Relaxed structures: MgZn5Se2Te4

In MgZn5Se2Te4, every Mg atom was replaced by Be, Cd, Sn or Hg. Each began in the structure of MgZn5Se2Te4, and the atoms and the lattice relaxed within its symmetry.

MgZn5Se2Te4 (P3m1), relaxed in r2SCAN (VASP):
{"group": "P3m1", "cell": {"a": 4.247, "c": 21.034}, "sites": [["Mg", "1b", "1/3", "2/3", 0.3409], ["Se", "1b", "1/3", "2/3", 0.7871], ["Se", "1c", "2/3", "1/3", 0.636], ["Te", "1b", "1/3", "2/3", 0.1169], ["Te", "1b", "1/3", "2/3", 0.4737], ["Te", "1c", "2/3", "1/3", 0.2864], ["Te", "1c", "2/3", "1/3", 0.947], ["Zn", "1b", "1/3", "2/3", 0.67], ["Zn", "1b", "1/3", "2/3", 0.9912], ["Zn", "1c", "2/3", "1/3", 0.161], ["Zn", "1c", "2/3", "1/3", 0.519], ["Zn", "1c", "2/3", "1/3", 0.8209]]}

MgZn5Se2Te4 (P3m1), relaxed in AM05 (VASP):
{"group": "P3m1", "cell": {"a": 4.234, "c": 21.009}, "sites": [["Mg", "1b", "1/3", "2/3", 0.3411], ["Se", "1b", "1/3", "2/3", 0.7873], ["Se", "1c", "2/3", "1/3", 0.6362], ["Te", "1b", "1/3", "2/3", 0.1165], ["Te", "1b", "1/3", "2/3", 0.4743], ["Te", "1c", "2/3", "1/3", 0.2854], ["Te", "1c", "2/3", "1/3", 0.947], ["Zn", "1b", "1/3", "2/3", 0.6701], ["Zn", "1b", "1/3", "2/3", 0.9911], ["Zn", "1c", "2/3", "1/3", 0.1604], ["Zn", "1c", "2/3", "1/3", 0.5194], ["Zn", "1c", "2/3", "1/3", 0.8211]]}

BeZn5Se2Te4 (P3m1), relaxed in PBEsol (GPAW):
{"group": "P3m1", "cell": {"a": 4.123, "c": 20.378}, "sites": [["Be", "1b", "1/3", "2/3", 0.3391], ["Se", "1b", "1/3", "2/3", 0.784], ["Se", "1c", "2/3", "1/3", 0.627], ["Te", "1b", "1/3", "2/3", 0.1256], ["Te", "1b", "1/3", "2/3", 0.4589], ["Te", "1c", "2/3", "1/3", 0.3023], ["Te", "1c", "2/3", "1/3", 0.9495], ["Zn", "1b", "1/3", "2/3", 0.6638], ["Zn", "1b", "1/3", "2/3", 0.9977], ["Zn", "1c", "2/3", "1/3", 0.174], ["Zn", "1c", "2/3", "1/3", 0.5075], ["Zn", "1c", "2/3", "1/3", 0.8207]]}

BeZn5Se2Te4 (P3m1), relaxed in HSE06 (VASP):
{"group": "P3m1", "cell": {"a": 4.172, "c": 20.612}, "sites": [["Be", "1b", "1/3", "2/3", 0.3395], ["Se", "1b", "1/3", "2/3", 0.7837], ["Se", "1c", "2/3", "1/3", 0.6266], ["Te", "1b", "1/3", "2/3", 0.126], ["Te", "1b", "1/3", "2/3", 0.4583], ["Te", "1c", "2/3", "1/3", 0.3031], ["Te", "1c", "2/3", "1/3", 0.9495], ["Zn", "1b", "1/3", "2/3", 0.6636], ["Zn", "1b", "1/3", "2/3", 0.9977], ["Zn", "1c", "2/3", "1/3", 0.1744], ["Zn", "1c", "2/3", "1/3", 0.5071], ["Zn", "1c", "2/3", "1/3", 0.8205]]}

CdZn5Se2Te4 (P3m1), relaxed in r2SCAN (VASP):
{"group": "P3m1", "cell": {"a": 4.258, "c": 21.108}, "sites": [["Cd", "1b", "1/3", "2/3", 0.3432], ["Se", "1b", "1/3", "2/3", 0.7873], ["Se", "1c", "2/3", "1/3", 0.637], ["Te", "1b", "1/3", "2/3", 0.1154], ["Te", "1b", "1/3", "2/3", 0.4762], ["Te", "1c", "2/3", "1/3", 0.2838], ["Te", "1c", "2/3", "1/3", 0.9462], ["Zn", "1b", "1/3", "2/3", 0.6707], ["Zn", "1b", "1/3", "2/3", 0.9902], ["Zn", "1c", "2/3", "1/3", 0.159], ["Zn", "1c", "2/3", "1/3", 0.5205], ["Zn", "1c", "2/3", "1/3", 0.8207]]}

CdZn5Se2Te4 (P3m1), relaxed in PBEsol (GPAW):
{"group": "P3m1", "cell": {"a": 4.219, "c": 20.92}, "sites": [["Cd", "1b", "1/3", "2/3", 0.3431], ["Se", "1b", "1/3", "2/3", 0.7874], ["Se", "1c", "2/3", "1/3", 0.6365], ["Te", "1b", "1/3", "2/3", 0.1159], ["Te", "1b", "1/3", "2/3", 0.4753], ["Te", "1c", "2/3", "1/3", 0.2843], ["Te", "1c", "2/3", "1/3", 0.9466], ["Zn", "1b", "1/3", "2/3", 0.6702], ["Zn", "1b", "1/3", "2/3", 0.9907], ["Zn", "1c", "2/3", "1/3", 0.1596], ["Zn", "1c", "2/3", "1/3", 0.5195], ["Zn", "1c", "2/3", "1/3", 0.8209]]}

CdZn5Se2Te4 (P3m1), relaxed in HSE06 (VASP):
{"group": "P3m1", "cell": {"a": 4.279, "c": 21.172}, "sites": [["Cd", "1b", "1/3", "2/3", 0.3428], ["Se", "1b", "1/3", "2/3", 0.7873], ["Se", "1c", "2/3", "1/3", 0.6366], ["Te", "1b", "1/3", "2/3", 0.1159], ["Te", "1b", "1/3", "2/3", 0.4755], ["Te", "1c", "2/3", "1/3", 0.2846], ["Te", "1c", "2/3", "1/3", 0.9465], ["Zn", "1b", "1/3", "2/3", 0.6704], ["Zn", "1b", "1/3", "2/3", 0.9904], ["Zn", "1c", "2/3", "1/3", 0.1595], ["Zn", "1c", "2/3", "1/3", 0.5198], ["Zn", "1c", "2/3", "1/3", 0.8207]]}

SnZn5Se2Te4 (P3m1), unstable to distortion according to a learned potential, relaxed in PBEsol (GPAW):
{"group": "P3m1", "cell": {"a": 4.167, "c": 22.212}, "sites": [["Se", "1b", "1/3", "2/3", 0.7913], ["Se", "1c", "2/3", "1/3", 0.6488], ["Sn", "1b", "1/3", "2/3", 0.3414], ["Te", "1b", "1/3", "2/3", 0.1031], ["Te", "1b", "1/3", "2/3", 0.493], ["Te", "1c", "2/3", "1/3", 0.2634], ["Te", "1c", "2/3", "1/3", 0.9422], ["Zn", "1b", "1/3", "2/3", 0.6793], ["Zn", "1b", "1/3", "2/3", 0.9839], ["Zn", "1c", "2/3", "1/3", 0.1442], ["Zn", "1c", "2/3", "1/3", 0.5375], ["Zn", "1c", "2/3", "1/3", 0.822]]}

SnZn5Se2Te4 (P3m1), unstable to distortion according to a learned potential, relaxed in HSE06 (VASP):
{"group": "P3m1", "cell": {"a": 4.238, "c": 22.369}, "sites": [["Se", "1b", "1/3", "2/3", 0.7913], ["Se", "1c", "2/3", "1/3", 0.6486], ["Sn", "1b", "1/3", "2/3", 0.3417], ["Te", "1b", "1/3", "2/3", 0.1043], ["Te", "1b", "1/3", "2/3", 0.4932], ["Te", "1c", "2/3", "1/3", 0.2654], ["Te", "1c", "2/3", "1/3", 0.9425], ["Zn", "1b", "1/3", "2/3", 0.6783], ["Zn", "1b", "1/3", "2/3", 0.9833], ["Zn", "1c", "2/3", "1/3", 0.1444], ["Zn", "1c", "2/3", "1/3", 0.5362], ["Zn", "1c", "2/3", "1/3", 0.8209]]}

HgZn5Se2Te4 (P3m1), relaxed in r2SCAN (VASP):
{"group": "P3m1", "cell": {"a": 4.262, "c": 21.104}, "sites": [["Hg", "1b", "1/3", "2/3", 0.3446], ["Se", "1b", "1/3", "2/3", 0.7871], ["Se", "1c", "2/3", "1/3", 0.6367], ["Te", "1b", "1/3", "2/3", 0.1153], ["Te", "1b", "1/3", "2/3", 0.4764], ["Te", "1c", "2/3", "1/3", 0.2837], ["Te", "1c", "2/3", "1/3", 0.9461], ["Zn", "1b", "1/3", "2/3", 0.6706], ["Zn", "1b", "1/3", "2/3", 0.99], ["Zn", "1c", "2/3", "1/3", 0.1589], ["Zn", "1c", "2/3", "1/3", 0.52], ["Zn", "1c", "2/3", "1/3", 0.8205]]}

HgZn5Se2Te4 (P3m1), relaxed in PBEsol (GPAW):
{"group": "P3m1", "cell": {"a": 4.224, "c": 20.964}, "sites": [["Hg", "1b", "1/3", "2/3", 0.3447], ["Se", "1b", "1/3", "2/3", 0.7873], ["Se", "1c", "2/3", "1/3", 0.6367], ["Te", "1b", "1/3", "2/3", 0.1153], ["Te", "1b", "1/3", "2/3", 0.4762], ["Te", "1c", "2/3", "1/3", 0.2835], ["Te", "1c", "2/3", "1/3", 0.9463], ["Zn", "1b", "1/3", "2/3", 0.6704], ["Zn", "1b", "1/3", "2/3", 0.9901], ["Zn", "1c", "2/3", "1/3", 0.1588], ["Zn", "1c", "2/3", "1/3", 0.52], ["Zn", "1c", "2/3", "1/3", 0.8207]]}

HgZn5Se2Te4 (P3m1), relaxed in AM05 (VASP):
{"group": "P3m1", "cell": {"a": 4.249, "c": 21.037}, "sites": [["Hg", "1b", "1/3", "2/3", 0.3444], ["Se", "1b", "1/3", "2/3", 0.7872], ["Se", "1c", "2/3", "1/3", 0.6364], ["Te", "1b", "1/3", "2/3", 0.1157], ["Te", "1b", "1/3", "2/3", 0.4759], ["Te", "1c", "2/3", "1/3", 0.2841], ["Te", "1c", "2/3", "1/3", 0.9465], ["Zn", "1b", "1/3", "2/3", 0.6703], ["Zn", "1b", "1/3", "2/3", 0.9902], ["Zn", "1c", "2/3", "1/3", 0.1591], ["Zn", "1c", "2/3", "1/3", 0.5197], ["Zn", "1c", "2/3", "1/3", 0.8206]]}

CdZn5Se2Te4 (P3m1), held on the lattice of MgZn5Se2Te4, relaxed in r2SCAN (VASP):
{"group": "P3m1", "cell": {"a": 4.247, "c": 21.03}, "sites": [["Cd", "1b", "1/3", "2/3", 0.3433], ["Se", "1b", "1/3", "2/3", 0.7872], ["Se", "1c", "2/3", "1/3", 0.6369], ["Te", "1b", "1/3", "2/3", 0.1155], ["Te", "1b", "1/3", "2/3", 0.4762], ["Te", "1c", "2/3", "1/3", 0.2838], ["Te", "1c", "2/3", "1/3", 0.9463], ["Zn", "1b", "1/3", "2/3", 0.6705], ["Zn", "1b", "1/3", "2/3", 0.9902], ["Zn", "1c", "2/3", "1/3", 0.1591], ["Zn", "1c", "2/3", "1/3", 0.5204], ["Zn", "1c", "2/3", "1/3", 0.8206]]}

CdZn5Se2Te4 (P3m1), held on the lattice of MgZn5Se2Te4, relaxed in PBEsol (GPAW):
{"group": "P3m1", "cell": {"a": 4.209, "c": 20.927}, "sites": [["Cd", "1b", "1/3", "2/3", 0.3432], ["Se", "1b", "1/3", "2/3", 0.7873], ["Se", "1c", "2/3", "1/3", 0.6365], ["Te", "1b", "1/3", "2/3", 0.1158], ["Te", "1b", "1/3", "2/3", 0.4753], ["Te", "1c", "2/3", "1/3", 0.2841], ["Te", "1c", "2/3", "1/3", 0.9465], ["Zn", "1b", "1/3", "2/3", 0.6703], ["Zn", "1b", "1/3", "2/3", 0.9907], ["Zn", "1c", "2/3", "1/3", 0.1596], ["Zn", "1c", "2/3", "1/3", 0.5196], ["Zn", "1c", "2/3", "1/3", 0.821]]}

CdZn5Se2Te4 (P3m1), held on the lattice of MgZn5Se2Te4, relaxed in HSE06 (VASP):
{"group": "P3m1", "cell": {"a": 4.265, "c": 21.105}, "sites": [["Cd", "1b", "1/3", "2/3", 0.3429], ["Se", "1b", "1/3", "2/3", 0.7873], ["Se", "1c", "2/3", "1/3", 0.6367], ["Te", "1b", "1/3", "2/3", 0.1158], ["Te", "1b", "1/3", "2/3", 0.4756], ["Te", "1c", "2/3", "1/3", 0.2845], ["Te", "1c", "2/3", "1/3", 0.9465], ["Zn", "1b", "1/3", "2/3", 0.6704], ["Zn", "1b", "1/3", "2/3", 0.9904], ["Zn", "1c", "2/3", "1/3", 0.1595], ["Zn", "1c", "2/3", "1/3", 0.5199], ["Zn", "1c", "2/3", "1/3", 0.8206]]}
